Fe2ClI5 (Amm2)

Fe2ClI5 was derived from V2ClI5 (Amm2) by replacing V by Fe.

The geometry is from r2SCAN+rVV10 (VASP, 500 eV cutoff) under symmetry constraints. Values from rev-vdW-DF2 (VASP) follow a separate relaxation.

Computing times, on virtual CPUs of a shared Intel Xeon server
Method | k-points | One run
r2SCAN+rVV10 (VASP) | 5×6×6 | 6 min on 16 CPUs
rev-vdW-DF2 (VASP) | 5×6×6 | 2.4 min on 8 CPUs
HSE06 (VASP) | 3×3×3 | 7.2 min on 16 CPUs
One run is the wall time to compute the 8-atom cell from scratch, at fixed geometry with those k-points, plus any analysis of its bands, orbitals and charges, which differs between methods.

The formation energy's elemental references include the I2 molecule. The density of states is a broadened average over interpolated bands, and can be 20% or more from the value at the Fermi level itself. The spins were started parallel, and another order may lie lower.

Property | r2SCAN+rVV10 | rev-vdW-DF2
Formation energy (eV/atom) | −0.601 | −0.471
Spin moment per atom (μB) | 1.02 | 0.99
Volume per atom (Å³) | 32.05 | 31.08
Density of states at E_F (states/eV per atom) | 0.81 | 0.98

It has no band gap in r2SCAN+rVV10, and the states at the Fermi level are mainly I p and Fe d. PBEsol+DMFT in the program w2dynamics has no result, as it moved more charge than its fixed density allows.

{"space_group": "Amm2 (No. 38)", "abc_angstrom": [6.446, 12.013, 6.621], "angles": [90, 90, 90], "sites": [["Cl", "2b", 0.5, 0, 0.7089], ["Fe", "4c", 0.2882, 0, 0.999], ["I", "2a", 0, 0, 0.3179], ["I", "4d", 0, 0.3465, 0.3304], ["I", "4e", 0.5, 0.1649, 0.18]]}